Relaxed structures: Zr3Ta2Ti3Si8

One point defect at a time was put into Zr3Ta2Ti3Si8: Zr vacancy (site 2 of 3); Ta vacancy (site 2 of 2). The perfect cell has 32 atoms. Its lattice was held, and the atoms relaxed.

Zr3Ta2Ti3Si8 (Pm), relaxed in r2SCAN:
{"group": "Pm", "cell": {"a": 5.127, "b": 3.683, "c": 13.443, "beta": 90.21}, "sites": [["Si", "1a", 0.1815, 0, 0.6467], ["Si", "1a", 0.4307, 0, 0.8857], ["Si", "1a", 0.6821, 0, 0.1551], ["Si", "1a", 0.9414, 0, 0.3925], ["Si", "1b", 0.2152, 0.5, 0.3502], ["Si", "1b", 0.4632, 0.5, 0.608], ["Si", "1b", 0.7127, 0.5, 0.848], ["Si", "1b", 0.9621, 0.5, 0.1143], ["Ta", "1a", 0.7004, 0, 0.7096], ["Ta", "1b", 0.9514, 0.5, 0.5372], ["Ti", "1a", 0.2006, 0, 0.2171], ["Ti", "1b", 0.1942, 0.5, 0.7813], ["Ti", "1b", 0.6985, 0.5, 0.2909], ["Zr", "1a", 0.4586, 0, 0.4645], ["Zr", "1a", 0.9511, 0, 0.9626], ["Zr", "1b", 0.4443, 0.5, 0.0364]]}

Zr3Ta2Ti3Si8 (Pm), relaxed in PBEsol:
{"group": "Pm", "cell": {"a": 5.104, "b": 3.668, "c": 13.341, "beta": 90.35}, "sites": [["Si", "1a", 0.1812, 0, 0.647], ["Si", "1a", 0.4295, 0, 0.8863], ["Si", "1a", 0.6807, 0, 0.1553], ["Si", "1a", 0.9401, 0, 0.3922], ["Si", "1b", 0.2165, 0.5, 0.3495], ["Si", "1b", 0.464, 0.5, 0.6075], ["Si", "1b", 0.7146, 0.5, 0.8485], ["Si", "1b", 0.9631, 0.5, 0.1141], ["Ta", "1a", 0.7012, 0, 0.7098], ["Ta", "1b", 0.9505, 0.5, 0.5369], ["Ti", "1a", 0.2007, 0, 0.2167], ["Ti", "1b", 0.1936, 0.5, 0.7817], ["Ti", "1b", 0.6981, 0.5, 0.2908], ["Zr", "1a", 0.4585, 0, 0.4641], ["Zr", "1a", 0.9514, 0, 0.9631], ["Zr", "1b", 0.4442, 0.5, 0.0366]]}

Zr3Ta2Ti3Si8 (Pm), relaxed in r2SCAN+D3(BJ):
{"group": "Pm", "cell": {"a": 5.102, "b": 3.665, "c": 13.356, "beta": 90.3}, "sites": [["Si", "1a", 0.182, 0, 0.6467], ["Si", "1a", 0.4307, 0, 0.8858], ["Si", "1a", 0.6824, 0, 0.1552], ["Si", "1a", 0.9414, 0, 0.3922], ["Si", "1b", 0.2149, 0.5, 0.35], ["Si", "1b", 0.4629, 0.5, 0.6079], ["Si", "1b", 0.7126, 0.5, 0.8482], ["Si", "1b", 0.962, 0.5, 0.1145], ["Ta", "1a", 0.7012, 0, 0.7096], ["Ta", "1b", 0.951, 0.5, 0.537], ["Ti", "1a", 0.2012, 0, 0.2169], ["Ti", "1b", 0.1936, 0.5, 0.7814], ["Ti", "1b", 0.6979, 0.5, 0.2909], ["Zr", "1a", 0.4588, 0, 0.4642], ["Zr", "1a", 0.9515, 0, 0.9627], ["Zr", "1b", 0.4439, 0.5, 0.0366]]}

A neutral Zr vacancy (site 2 of 3) in Zr3Ta2Ti3Si8 (Pm), 32-atom cell, relaxed in r2SCAN:
31
Lattice="-5.0382 3.6834 -0.9509 5.0382 3.6834 0.9509 2.5416 0 -13.2003" pbc="T T T"
Zr 4.707 1.831 -12.302
Zr 4.707 5.535 -12.302
Si 2.069 1.784 -11.794
Si 2.069 5.582 -11.794
Si 0.582 3.683 -11.446
Ti -2.012 3.683 -11.072
Si 5.56 3.683 -10.531
Ti 2.97 3.683 -10.132
Ti 0.284 1.836 -9.645
Ti 0.284 5.531 -9.645
Si 2.733 1.845 -8.374
Si 2.733 5.521 -8.374
Si 1.232 3.683 -8.075
Zr -1.378 3.683 -7.579
Si 6.281 3.683 -7.131
Zr 3.667 3.683 -6.627
Ta 0.917 1.836 -6.158
Ta 0.917 5.53 -6.158
Si -3.254 3.683 -5.427
Si 3.319 1.835 -4.729
Si 3.319 5.532 -4.729
Si 1.794 3.683 -4.496
Ta -0.792 3.683 -4.107
Ta 4.251 3.683 -3.185
Ti 1.552 1.865 -2.728
Ti 1.552 5.502 -2.728
Si -0.999 1.783 -2.202
Si -0.999 5.584 -2.202
Si -2.621 3.683 -2.075
Si 2.467 3.683 -1.07
Zr -0.165 3.683 -0.547

A neutral Zr vacancy (site 2 of 3) in Zr3Ta2Ti3Si8 (Pm), 32-atom cell, relaxed in PBEsol:
31
Lattice="-5.0163 3.6679 -0.9404 5.0163 3.6679 0.9404 2.5386 0 -13.0977" pbc="T T T"
Zr 4.684 1.823 -12.204
Zr 4.684 5.513 -12.204
Si 2.066 1.767 -11.72
Si 2.066 5.569 -11.72
Si 0.583 3.668 -11.359
Ti -1.997 3.668 -10.994
Si 5.527 3.668 -10.45
Ti 2.961 3.668 -10.07
Ti 0.287 1.828 -9.573
Ti 0.287 5.508 -9.573
Si 2.736 1.838 -8.321
Si 2.736 5.498 -8.321
Si 1.227 3.668 -8.019
Zr -1.366 3.668 -7.525
Si 6.254 3.668 -7.084
Zr 3.657 3.668 -6.584
Ta 0.917 1.828 -6.113
Ta 0.917 5.507 -6.113
Si -3.234 3.668 -5.377
Si 3.319 1.827 -4.695
Si 3.319 5.509 -4.695
Si 1.791 3.668 -4.458
Ta -0.778 3.668 -4.059
Ta 4.242 3.668 -3.152
Ti 1.546 1.858 -2.703
Ti 1.546 5.477 -2.703
Si -0.984 1.768 -2.159
Si -0.984 5.568 -2.159
Si -2.622 3.668 -2.047
Si 2.448 3.668 -1.055
Zr -0.164 3.668 -0.534

A neutral Ta vacancy (site 2 of 2) in Zr3Ta2Ti3Si8 (Pm), 32-atom cell, relaxed in r2SCAN:
31
Lattice="-5.0382 3.6834 -0.9509 5.0382 3.6834 0.9509 2.5416 0 -13.2003" pbc="T T T"
Zr 4.697 1.842 -12.293
Zr 4.689 5.525 -12.294
Si 2.075 1.842 -11.736
Si 2.066 5.525 -11.725
Si 0.556 3.681 -11.458
Ti -2.026 3.679 -11.114
Si 5.594 3.686 -10.507
Ti 3.012 3.688 -10.163
Ti 0.325 1.842 -9.68
Ti 0.272 5.525 -9.669
Si 2.709 1.842 -8.389
Si 2.777 5.525 -8.353
Si 1.252 3.724 -8.014
Zr -1.36 3.702 -7.59
Si 6.29 3.643 -7.063
Zr 3.678 3.665 -6.639
Ta 0.922 1.842 -6.144
Si -3.276 3.64 -5.511
Si 3.322 5.525 -4.771
Si 3.325 1.842 -4.695
Si 1.763 3.727 -4.56
Ta -0.78 3.645 -4.074
Ta 4.258 3.722 -3.123
Ti 1.528 1.842 -2.698
Ti 1.523 5.525 -2.69
Si -1.067 1.842 -2.266
Si -1.042 5.525 -2.297
Si -2.576 3.688 -2.046
Si 2.462 3.678 -1.095
Zr -0.149 3.691 -0.54
Zr 4.889 3.676 0.411

A neutral Ta vacancy (site 2 of 2) in Zr3Ta2Ti3Si8 (Pm), 32-atom cell, relaxed in PBEsol:
31
Lattice="-5.0163 3.6679 -0.9404 5.0163 3.6679 0.9404 2.5386 0 -13.0977" pbc="T T T"
Zr 4.683 1.834 -12.197
Zr 4.674 5.502 -12.198
Si 2.078 1.834 -11.644
Si 2.068 5.502 -11.634
Si 0.552 3.665 -11.364
Ti -2.009 3.663 -11.026
Si 5.568 3.671 -10.423
Ti 3.007 3.673 -10.085
Ti 0.33 1.834 -9.594
Ti 0.276 5.502 -9.59
Si 2.705 1.834 -8.328
Si 2.784 5.502 -8.295
Si 1.249 3.72 -7.939
Zr -1.345 3.687 -7.536
Si 6.265 3.616 -6.999
Zr 3.672 3.648 -6.596
Ta 0.919 1.834 -6.103
Si -3.263 3.617 -5.479
Si 3.327 1.834 -4.667
Si 3.319 5.502 -4.746
Si 1.753 3.718 -4.538
Ta -0.774 3.629 -4.043
Ta 4.242 3.707 -3.102
Ti 1.518 1.834 -2.683
Ti 1.517 5.502 -2.67
Si -1.031 5.502 -2.271
Si -1.055 1.834 -2.238
Si -2.575 3.674 -2.025
Si 2.441 3.662 -1.085
Zr -0.15 3.676 -0.529
Zr 4.866 3.66 0.412

A neutral Ta vacancy (site 2 of 2) in Zr3Ta2Ti3Si8 (Pm), 32-atom cell, relaxed in r2SCAN+D3(BJ):
31
Lattice="-5.0146 3.6647 -0.9426 5.0146 3.6647 0.9426 2.5351 0 -13.1135" pbc="T T T"
Zr 4.678 1.832 -12.211
Zr 4.67 5.497 -12.212
Si 2.069 1.832 -11.656
Si 2.06 5.497 -11.644
Si 0.559 3.662 -11.378
Ti -2.009 3.66 -11.039
Si 5.573 3.667 -10.436
Ti 3.006 3.669 -10.096
Ti 0.325 1.832 -9.611
Ti 0.273 5.497 -9.603
Si 2.698 1.832 -8.336
Si 2.769 5.497 -8.299
Si 1.252 3.71 -7.958
Zr -1.345 3.684 -7.541
Si 6.266 3.619 -7.016
Zr 3.67 3.645 -6.599
Ta 0.917 1.832 -6.107
Si -3.258 3.618 -5.479
Si 3.314 1.832 -4.668
Si 3.306 5.497 -4.746
Si 1.757 3.711 -4.537
Ta -0.773 3.627 -4.049
Ta 4.242 3.702 -3.106
Ti 1.519 1.832 -2.683
Ti 1.514 5.497 -2.674
Si -1.039 5.497 -2.279
Si -1.063 1.832 -2.249
Si -2.566 3.67 -2.032
Si 2.449 3.66 -1.089
Zr -0.148 3.672 -0.533
Zr 4.866 3.657 0.409
